La3Ni8B4C2 (Fmmm)

The starting structure is that of La3Ru8B6 (Fmmm), with Ru replaced by Ni, and the B on one of its sites replaced by C.

Method
VASP relaxed the atoms and the lattice in PBE, with PBE PAW potentials (B, C, Ni_pv, La), a 520 eV cutoff, Gaussian smearing of 0.1 eV and 6×6×6 k-points along the computed cell's own vectors. The spins are collinear and spin–orbit coupling is left out, so no moment has an orbital part. An atom's moment is the part within a sphere round it, so the atoms' moments needn't add up to the cell's.

Computing times, on virtual CPUs of a shared server
Method | k-points | Work | Runs | Total CPU time
PBE (VASP) | 6×6×6 | 1 cell of 17 atoms, relaxed | 7 | 7.4 h
A total includes any relaxation, mostly from another method's geometry, and further runs for band edges, spin states, other properties or references, whose cells and meshes can differ.

The PBE formation energy is against the pure elements, each relaxed by the same method, and has no fitted corrections. In a test on known compounds, such values lay typically 0.05 eV per atom from measured enthalpies, and over 0.18 in one case of ten. It doesn't show whether the crystal is stable against other compounds.

Results
Net spin moment of the 17-atom cell: PBE gives 0.00 μB
Formation energy: PBE gives −0.159 eV/atom
Volume: PBE gives 12.11 Å³ per atom

In PBE the state given has no atom with a moment of 0.1 μB or more, and no gap or one of under 0.1 eV. Its spins started with sizes of 1.5 μB on Ni. The crystal was first relaxed from a start with parallel spins, and two other patterns of signs were then tried at that geometry. Both ended with much the same moments as the first. An order that wasn't tried may lie lower. The relaxation kept the symmetry of the atoms and their starting spins. Any distortions of under 0.02 Å were then averaged out.

Structure
The crystal is orthorhombic (Fmmm). Its 17-atom cell in POSCAR format:
La3Ni8B4C2
1.0
5.1512 0 0
-2.5756 -4.7768 0
-2.5756 0 -8.3681
B C Ni La
4 2 8 3
Direct
0.8334 0.3343 0.3324
0.499 0.6657 0.3324
0.1666 0.6657 0.6676
0.501 0.3343 0.6676
0.3395 0.679 0
0.6605 0.321 0
0.0775 0.5 0.155
0.586 0 0.172
0.414 0 0.828
0.75 0.5 0.5
0.25 0.5 0.5
0.9225 0.5 0.845
0.4225 0.5 0.845
0.5775 0.5 0.155
0 0 0
0.186 0 0.3721
0.814 0 0.6279

Spin moments in μB, in the same order of atoms:
PBE: 0.00 0.00 0.00 0.00 0.00 0.00 0.00 0.00 0.00 0.00 0.00 0.00 0.00 0.00 0.00 0.00 0.00